Cubic RhCuIr2 from first principles

RhCuIr2 was derived from RhCuAl2 (Fm-3m; itself made from RuRhAl2 by substitution) by replacing Al by Ir.

We optimised the atoms and lattice with plane-wave r2SCAN in our DFT code, keeping the symmetry. For comparison we relaxed it with PBEsol (our DFT code), r2SCAN+SOC (our DFT code) and the machine-learned potential PET-MAD-S 1.6.

Computing times, on virtual CPUs of a shared Intel Xeon (Granite Rapids) server
Method | k-points | One run
r2SCAN (our DFT code) | 10×10×10 | 27 s on 1 CPU
r2SCAN (GPAW) | 10×10×10 | not given
PBEsol (our DFT code) | 10×10×10 | 12 s on 1 CPU
r2SCAN+SOC (our DFT code) | 10×10×10 | 2.2 min on 1 CPU
PET-MAD-S 1.6 | n/a | under 1 s on 1 CPU
One run is the wall time to compute the 4-atom cell from scratch, at fixed geometry with those k-points, plus any analysis of its bands, orbitals and charges, which differs between methods.

A machine-learned potential finds that this structure, once disturbed, distorts and gains at least 268 meV per atom. The density of states is a broadened average over interpolated bands, and can be 20% or more from the value at the Fermi level itself. The Fermi velocity is from interpolated bands, which at times puts it 10 to 20% too low.

The crystal is cubic (Fm-3m). Its primitive cell in fractional coordinates:
a, b, c = 4.259, 4.259, 4.259 Å; α, β, γ = 60°, 60°, 60°
Ir 0.75 0.75 0.75
Ir 0.25 0.25 0.25
Cu 0 0 0
Rh 0.5 0.5 0.5

Property | r2SCAN | PBEsol | r2SCAN+SOC | PET-MAD-S 1.6
Volume per atom (Å³) | 13.65 | 13.49 | 13.68 | 13.68
Density of states at E_F (states/eV per atom) | 0.82 | 1.06 | 0.90 | n/a
Highest phonon at Γ (cm⁻¹) | n/a | 206 | n/a | 210
Mean Fermi velocity (10⁵ m/s) | 2.5 | 2.1 | 2.1 | n/a

It has no band gap in r2SCAN, and the states at the Fermi level are mainly Ir d and Rh d.

At 0 K, PBEsol finds it unstable against strain.